Crystal record: ZrFeGa5 (P4/mmm)

The starting structure is a calculated one from the Alexandria database (agm002150903).

Structure relaxed by r2SCAN in the program VASP. Relaxed separately: PBEsol (VASP), the machine-learned potential PET-OMat-S and SOGGA (VASP).

Computing times, on virtual CPUs of a shared Intel Xeon server
Method | k-points | One run
r2SCAN (VASP) | 9×9×5 | not given
PBEsol (VASP) | 9×9×5 | not given
SOGGA (VASP) | 9×9×5 | not given
revTPSS (VASP) | 9×9×5 | not given
PET-OMat-S | n/a | under 1 s on 1 CPU
PBEsol+DMFT (w2dynamics) | 10×10×6 | 7.2 min on 8 CPUs
One run is the wall time to compute the 7-atom cell from scratch, at fixed geometry with those k-points, plus any analysis of its bands, orbitals and charges, which differs between methods. DMFT's k-points and times are for primitive cells, which can have fewer atoms, and one run covers its bands and all the iterations of its loop.

The properties listed below are for a state with no moment on Fe. Optical values are for the mean permittivity over polarisations, from direct transitions, broadened by 0.1 eV or more, and lack excitons, local fields and phonons. They have a k-mesh of their own (18×18×10), which can leave them a few per cent off. Free electrons have Gaussian fillings of 0.2 eV here, and an assumed damping of 0.1 eV. In tests on known metals, the reflectance of orange or red light was typically 5 points off, but up to 30 in coloured ones such as copper and gold. In tests on known crystals, the index and extinction at 193 nm were typically 0.1 off, and at times 0.6. SOGGA is a GGA for solids, which keeps the gradient expansion to second order. The density of states is a broadened average over interpolated bands, and can be 20% or more from the value at the Fermi level itself.

Formation energy (eV/atom): r2SCAN gives −0.335, PBEsol gives −0.436, PET-OMat-S gives −0.376, SOGGA gives −0.464
Volume per atom (Å³): r2SCAN gives 15.89, PBEsol gives 15.67, PET-OMat-S gives 16.39, SOGGA gives 15.52
Reflectance at 589 nm (%): r2SCAN gives 45.9, PBEsol gives 48.6, SOGGA gives 48.0
Refractive index at 589 nm: r2SCAN gives 3.90, PBEsol gives 4.05, SOGGA gives 3.99
Extinction coefficient at 193 nm: r2SCAN gives 2.91, PBEsol gives 2.90, SOGGA gives 2.93
Bulk modulus (GPa): PET-OMat-S gives 103
Density of states at E_F (states/eV per atom): r2SCAN gives 0.33, PBEsol gives 0.36, SOGGA gives 0.35

It has no band gap in r2SCAN. Dynamical mean-field theory (PBEsol+DMFT in w2dynamics; U = 6.6 eV and J = 0.82 eV on Fe d) describes the paramagnet at 600 K. Such results depend on U and J. The paramagnet is a Fermi liquid. It has a mass enhancement of 1.2 and no large unscreened d moment.

At 0 K, PET-OMat-S finds it unstable, with imaginary vibration in a supercell of 56 atoms (down to 34i cm⁻¹).

data_ZrFeGa5
_symmetry_space_group_name_H-M 'P4/mmm'
_symmetry_Int_Tables_number 123
_cell_length_a 4.079
_cell_length_b 4.079
_cell_length_c 6.686
_cell_angle_alpha 90
_cell_angle_beta 90
_cell_angle_gamma 90
loop_
_atom_site_label
_atom_site_fract_x
_atom_site_fract_y
_atom_site_fract_z
Fe1 0 0 0.5
Ga1 0.5 0.5 0
Ga2 0 0.5 0.3087
Zr1 0 0 0